Cd2Pb2SSeTe2 (P1)

This crystal was derived from Ge4SSeTe2 (Pm; itself made from GeSe by substitution) by replacing Ge by Cd, then replacing Cd by Pb, then making a 2 + 2 superlattice of Pb and Cd (010) planes (on the ordered crystal's own axes).

The geometry is from PBE (VASP, 450 eV cutoff). Values from the machine-learned potential MACE-MPA-0 follow a separate relaxation.

Computing times, on virtual CPUs of a shared server
Method | k-points | One run
PBE (VASP) | 6×3×2 | 4.6 min on 4 CPUs
MACE-MPA-0 | n/a | under 1 s on 1 CPU
One run is the wall time to compute the 16-atom cell from scratch, at fixed geometry with those k-points, plus any analysis of its bands, orbitals and charges, which differs between methods.

Spin-orbit coupling is left out of the properties listed below, though the crystal holds Pb and Te. The formation energy's elemental references include the S8 molecule.

Band gap (eV): PBE gives 0.12
Formation energy (eV/atom): PBE gives −0.413, MACE-MPA-0 gives −0.437
Volume per atom (Å³): PBE gives 30.53, MACE-MPA-0 gives 30.43
Bulk modulus (GPa): MACE-MPA-0 gives 26

At 0 K, MACE-MPA-0 finds no imaginary vibration in a supercell of 32 atoms.

The crystal is triclinic (P1). Its primitive cell in fractional coordinates:
a, b, c = 4.436, 8.756, 12.577 Å; α, β, γ = 89.92°, 89.79°, 90.29°
S 0.7983 0.9848 0.6281
S 0.8103 0.5122 0.6515
Cd 0.2551 0.244 0.0694
Cd 0.6593 0.5054 0.8549
Cd 0.7509 0.5069 0.4379
Cd 0.09 0.2475 0.6382
Pb 0.2565 0.7465 0.1112
Pb 0.7456 0.9977 0.8591
Pb 0.7545 0.002 0.3964
Pb 0.2474 0.7549 0.6367
Se 0.297 0.2479 0.843
Se 0.2803 0.755 0.8725
Te 0.7638 0.025 0.1279
Te 0.7625 0.4774 0.0812
Te 0.2658 0.2709 0.4182
Te 0.2628 0.722 0.3737